Crystal record: Zn4SeS3Br4 (P1)

Zn4SeS3Br4 was derived from ZnSeF (C2) by replacing 75% of the Se by S in an ordered pattern, then replacing F by Br.

Method
The geometry is from r2SCAN (our DFT code, 500 eV cutoff). Single-point runs followed with the hybrid HSE06 (VASP). Values from PBEsol (our DFT code) follow a separate relaxation.

Computing times, on virtual CPUs of a shared AMD EPYC server
Method | k-points | One run
r2SCAN (our DFT code) | 4×4×4 | 2.2 min on 1 CPU
PBEsol (our DFT code) | 4×4×4 | 72 s on 1 CPU
r2SCAN+D3(BJ) (our DFT code) | 4×4×4 | 81 s on 1 CPU
TASK (VASP) | 4×4×4 | not given
HSE06 (VASP) | 2×2×2 | not given
HSEsol (VASP) | 2×2×2 | not given
HSE06+BSE (VASP) | 4×4×4 | not given
One run is the wall time to compute the 12-atom cell from scratch, at fixed geometry with those k-points, plus any analysis of its bands, orbitals and charges, which differs between methods. The time of a method with +BSE in its name includes its semilocal bands and screening, but not the run whose gap it borrows.

An atom moved by 1.6 Å as the cell relaxed, so its bonds may not be those that it was built with. The formation energy's elemental references include the Br2 molecule and the S8 molecule.

Properties
Method | Band gap (eV) | Formation energy (eV/atom) | Volume per atom (Å³) | Mean static permittivity
r2SCAN | 2.34 | −0.785 | 25.28 | 7.4
HSE06 | 3.11 | n/a | n/a | n/a
PBEsol | 1.91 | −0.661 | 24.08 | 8.4

In r2SCAN the gap is indirect; the valence edge is mainly S p and Br p. Local-orbital PBEsol+D3(BJ) in the program SIESTA has no result, as its relaxation didn't settle in 14 steps. Excitons were added by the Bethe-Salpeter equation (HSE06+BSE, in VASP), on r2SCAN bands moved rigidly to the gap of HSE06. In tests, such excitons' binding energies lay 10 to 90% above those of published calculations. The ions are held still. In a polar crystal their screening weakens the real binding, at times severalfold if it is well under 1 eV. In HSE06+BSE, the lowest direct exciton's binding energy is 0.77 eV. The binding energy counts from the smallest direct gap, and that exciton is dark or weak.

Stability
At 0 K, r2SCAN finds no imaginary vibration at the zone centre.

Structure
Triclinic, P1 (No. 1), with a = 6.246 Å, b = 6.627 Å, c = 7.681 Å, α = 89.6°, β = 72.6°, γ = 88.8°
Br (0.308, 0.391, 0.621), (0.196, 0.896, 0.878), (0.887, 0.349, 0.349), (0.621, 0.842, 0.149)
Zn (0.821, 0.002, 0.861), (0.247, 0.524, 0.342), (0.258, 0.025, 0.156), (0.677, 0.493, 0.647)
S (0.129, 0.852, 0.429), (0.718, 0.347, 0.913), (0.377, 0.351, 0.067)
Se (0.761, 0.857, 0.588)